Relaxed structures: NiZn2Al6

One point defect at a time was put into NiZn2Al6: Al vacancy (4-fold site); Ni-on-Al antisite (4-fold site); Zn vacancy. The perfect cell has 27 atoms. Its lattice was held, and the atoms relaxed.

NiZn2Al6 (P31m), relaxed in r2SCAN:
{"group": "P31m", "cell": {"a": 6.907, "c": 3.262}, "sites": [["Al", "3c", 0, 0.3694, 0.9999], ["Al", "3c", 0, 0.7379, 0.5002], ["Ni", "1a", 0, 0, 0.0003], ["Zn", "2b", "1/3", "2/3", 0.4997]]}

NiZn2Al6 (P31m), relaxed in PBEsol:
{"group": "P31m", "cell": {"a": 6.897, "c": 3.285}, "sites": [["Al", "3c", 0, 0.3709, 0.9998], ["Al", "3c", 0, 0.7387, 0.5002], ["Ni", "1a", 0, 0, 0.0002], ["Zn", "2b", "1/3", "2/3", 0.4998]]}

NiZn2Al6 (P31m), relaxed in r2SCAN+rVV10:
{"group": "P31m", "cell": {"a": 6.899, "c": 3.248}, "sites": [["Al", "3c", 0, 0.3699, 0.9999], ["Al", "3c", 0, 0.7374, 0.5002], ["Ni", "1a", 0, 0, 0.0003], ["Zn", "2b", "1/3", "2/3", 0.4997]]}

A neutral Al vacancy (4-fold site) in NiZn2Al6 (P31m), 27-atom cell, relaxed in r2SCAN:
26
Lattice="-6.9075 0 -3.2624 3.4537 5.982 -3.2624 3.4537 -5.982 -3.2624" pbc="T T T"
Ni 0.016 -0.027 -9.492
Al -0.962 -1.761 -8.133
Al 2.006 -0.048 -8.133
Ni 0.034 -0.059 -6.77
Al -2.424 0.18 -6.815
Al 1.056 2.189 -6.815
Al 1.323 -2.292 -6.583
Al -2.138 3.703 -6.543
Al -2.224 -3.799 -6.339
Al 4.402 0.026 -6.339
Zn -3.468 -1.839 -5.036
Al -0.876 -1.463 -5.026
Al 1.705 0.027 -5.026
Al -0.85 1.473 -5.009
Zn 3.326 2.084 -5.036
Zn -3.441 1.876 -4.941
Zn 0.096 3.918 -4.941
Al 2.607 -4.515 -4.735
Zn 0.072 -3.932 -4.724
Zn 3.37 -2.028 -4.724
Al -5.238 0.037 -4.737
Al 2.587 4.555 -4.737
Ni -0.015 0.026 -3.259
Al 1.211 -2.098 -3.177
Al -2.497 0.027 -3.237
Al 1.225 2.176 -3.237

A neutral Al vacancy (4-fold site) in NiZn2Al6 (P31m), 27-atom cell, relaxed in PBEsol:
26
Lattice="-6.8974 0 -3.285 3.4487 5.9733 -3.285 3.4487 -5.9733 -3.285" pbc="T T T"
Ni 0.022 -0.039 -9.584
Al -0.944 -1.742 -8.184
Al 1.981 -0.054 -8.184
Ni 0.027 -0.047 -6.8
Al -2.444 0.203 -6.846
Al 1.047 2.218 -6.846
Al 1.327 -2.298 -6.598
Al -2.118 3.668 -6.614
Al -2.229 -3.801 -6.383
Al 4.406 0.03 -6.383
Zn -3.464 -1.843 -5.098
Zn 3.328 2.079 -5.098
Al -0.88 -1.462 -5.048
Al 1.706 0.031 -5.048
Al -0.855 1.482 -5.023
Zn -3.437 1.883 -4.94
Zn 0.088 3.918 -4.94
Al 2.6 -4.503 -4.785
Zn 0.059 -3.935 -4.766
Zn 3.378 -2.018 -4.766
Al -5.217 0.032 -4.791
Al 2.581 4.534 -4.791
Al -2.512 0.009 -3.26
Ni -0.015 0.026 -3.282
Al 1.248 2.18 -3.26
Al 1.22 -2.113 -3.221

A neutral Al vacancy (4-fold site) in NiZn2Al6 (P31m), 27-atom cell, relaxed in r2SCAN+rVV10:
26
Lattice="-6.8986 0 -3.2482 3.4493 5.9744 -3.2482 3.4493 -5.9744 -3.2482" pbc="T T T"
Ni 0.014 -0.024 -9.454
Al -0.959 -1.754 -8.097
Al 1.999 -0.047 -8.097
Al -2.427 0.18 -6.778
Al 1.058 2.192 -6.778
Ni 0.032 -0.055 -6.733
Al 1.323 -2.291 -6.552
Al -2.133 3.694 -6.519
Al -2.222 -3.792 -6.314
Al 4.395 0.028 -6.314
Zn -3.464 -1.841 -5.014
Al -0.878 -1.468 -5.002
Al 1.711 0.026 -5.002
Al -0.853 1.478 -4.982
Zn 3.326 2.08 -5.014
Zn -3.438 1.879 -4.915
Zn 0.091 3.917 -4.915
Al 2.602 -4.506 -4.72
Zn 0.069 -3.931 -4.709
Zn 3.37 -2.025 -4.709
Al -5.225 0.036 -4.72
Al 2.581 4.543 -4.72
Al 1.214 -2.103 -3.165
Al -2.499 0.024 -3.225
Ni -0.014 0.024 -3.248
Al 1.229 2.176 -3.225

A neutral Ni-on-Al antisite (4-fold site) in NiZn2Al6 (P31m), 27-atom cell, relaxed in r2SCAN:
27
Lattice="-6.9075 0 -3.2624 3.4537 5.982 -3.2624 3.4537 -5.982 -3.2624" pbc="T T T"
Ni 0.036 -0.063 -9.505
Ni -1.127 1.951 -8.412
Al -0.931 -1.782 -8.143
Al 2.009 -0.085 -8.143
Ni 0.023 -0.039 -6.79
Al -2.406 0.254 -6.819
Al 0.983 2.211 -6.819
Al 1.309 -2.266 -6.556
Al -2.06 3.568 -6.607
Al -2.252 -3.818 -6.32
Al 4.432 0.041 -6.32
Zn -3.415 -1.789 -5.085
Zn 3.257 2.063 -5.085
Al -0.86 -1.443 -5.012
Al 1.68 0.023 -5.012
Al -0.831 1.439 -4.934
Zn 0.013 -3.95 -4.822
Zn 3.414 -1.986 -4.822
Zn -3.406 1.856 -4.818
Zn 0.096 3.878 -4.818
Al 2.591 -4.488 -4.696
Al -5.199 0.014 -4.701
Al 2.588 4.51 -4.701
Al 1.24 -2.148 -3.2
Al -2.484 -0.069 -3.185
Ni 0.001 -0.002 -3.191
Al 1.302 2.117 -3.185

A neutral Ni-on-Al antisite (4-fold site) in NiZn2Al6 (P31m), 27-atom cell, relaxed in PBEsol:
27
Lattice="-6.8974 0 -3.285 3.4487 5.9733 -3.285 3.4487 -5.9733 -3.285" pbc="T T T"
Ni 0.036 -0.062 -9.583
Ni -1.123 1.945 -8.465
Al -0.918 -1.771 -8.193
Al 1.993 -0.09 -8.193
Al -2.421 0.276 -6.853
Al 0.971 2.234 -6.853
Ni 0.017 -0.029 -6.832
Al -2.049 3.548 -6.659
Al 1.317 -2.282 -6.581
Al -2.25 -3.813 -6.36
Al 4.427 0.042 -6.36
Zn -3.412 -1.788 -5.143
Zn 3.255 2.061 -5.143
Al -0.858 -1.445 -5.042
Al 1.68 0.021 -5.042
Al -0.832 1.44 -4.95
Zn 0.007 -3.95 -4.848
Zn 3.417 -1.981 -4.848
Zn -3.4 1.86 -4.841
Zn 0.09 3.874 -4.841
Al 2.586 -4.48 -4.746
Al -5.188 0.015 -4.746
Al 2.581 4.5 -4.746
Al 1.244 -2.154 -3.23
Al -2.497 -0.085 -3.218
Ni 0.003 -0.004 -3.214
Al 1.322 2.12 -3.218

A neutral Ni-on-Al antisite (4-fold site) in NiZn2Al6 (P31m), 27-atom cell, relaxed in r2SCAN+rVV10:
27
Lattice="-6.8986 0 -3.2482 3.4493 5.9744 -3.2482 3.4493 -5.9744 -3.2482" pbc="T T T"
Ni 0.035 -0.06 -9.471
Ni -1.122 1.944 -8.365
Al -0.93 -1.776 -8.109
Al 2.003 -0.082 -8.109
Ni 0.019 -0.033 -6.76
Al -2.414 0.248 -6.783
Al 0.992 2.215 -6.783
Al -2.058 3.564 -6.573
Al 1.307 -2.264 -6.526
Al -2.248 -3.811 -6.297
Al 4.424 0.041 -6.297
Zn -3.411 -1.793 -5.064
Zn 3.258 2.058 -5.064
Al -0.86 -1.444 -4.989
Al 1.681 0.022 -4.989
Al -0.832 1.441 -4.911
Zn 0.012 -3.946 -4.807
Zn 3.411 -1.983 -4.807
Zn -3.403 1.859 -4.791
Zn 0.092 3.877 -4.791
Al 2.584 -4.476 -4.679
Al -5.183 0.012 -4.685
Al 2.581 4.494 -4.685
Al 1.242 -2.151 -3.19
Al -2.485 -0.071 -3.171
Ni 0.002 -0.003 -3.175
Al 1.304 2.117 -3.171

A neutral Zn vacancy in NiZn2Al6 (P31m), 27-atom cell, relaxed in r2SCAN:
{"group": "R3", "cell": {"a": 11.964, "c": 9.787}, "sites": [["Al", "9b", 0.0864, 0.5073, 0.5009], ["Al", "9b", 0.0872, 0.2452, 0.1682], ["Al", "9b", 0.0885, 0.5114, 0.1646], ["Al", "9b", 0.2031, 0.1188, 0.3396], ["Al", "9b", 0.2036, 0.1186, 0.6611], ["Al", "9b", 0.2094, 0.1223, 0.9992], ["Ni", "9b", 0.0008, 0.3335, 0.6668], ["Zn", "3a", 0, 0, 0.1667], ["Zn", "3a", 0, 0, 0.832], ["Zn", "9b", 0.0018, 0.668, 0.8335]]}

A neutral Zn vacancy in NiZn2Al6 (P31m), 27-atom cell, relaxed in PBEsol:
{"group": "R3", "cell": {"a": 11.947, "c": 9.855}, "sites": [["Al", "9b", 0.0858, 0.5064, 0.1684], ["Al", "9b", 0.0871, 0.2461, 0.8338], ["Al", "9b", 0.0888, 0.5112, 0.8316], ["Al", "9b", 0.2009, 0.1181, 0.0056], ["Al", "9b", 0.2025, 0.119, 0.3283], ["Al", "9b", 0.2097, 0.1235, 0.666], ["Ni", "9b", 0.0002, 0.3326, 0.3334], ["Zn", "3a", 0, 0, 0.4999], ["Zn", "3a", 0, 0, 0.8316], ["Zn", "9b", 0.0016, 0.6678, 0.5001]]}

A neutral Zn vacancy in NiZn2Al6 (P31m), 27-atom cell, relaxed in r2SCAN+rVV10:
{"group": "R3", "cell": {"a": 11.949, "c": 9.745}, "sites": [["Al", "9b", 0.0865, 0.5076, 0.501], ["Al", "9b", 0.0875, 0.2452, 0.1681], ["Al", "9b", 0.089, 0.5119, 0.1646], ["Al", "9b", 0.2027, 0.1187, 0.3394], ["Al", "9b", 0.2034, 0.1187, 0.6614], ["Al", "9b", 0.2096, 0.1226, 0.9991], ["Ni", "9b", 0.0006, 0.3334, 0.6668], ["Zn", "3a", 0, 0, 0.1657], ["Zn", "3a", 0, 0, 0.8327], ["Zn", "9b", 0.0018, 0.668, 0.8336]]}
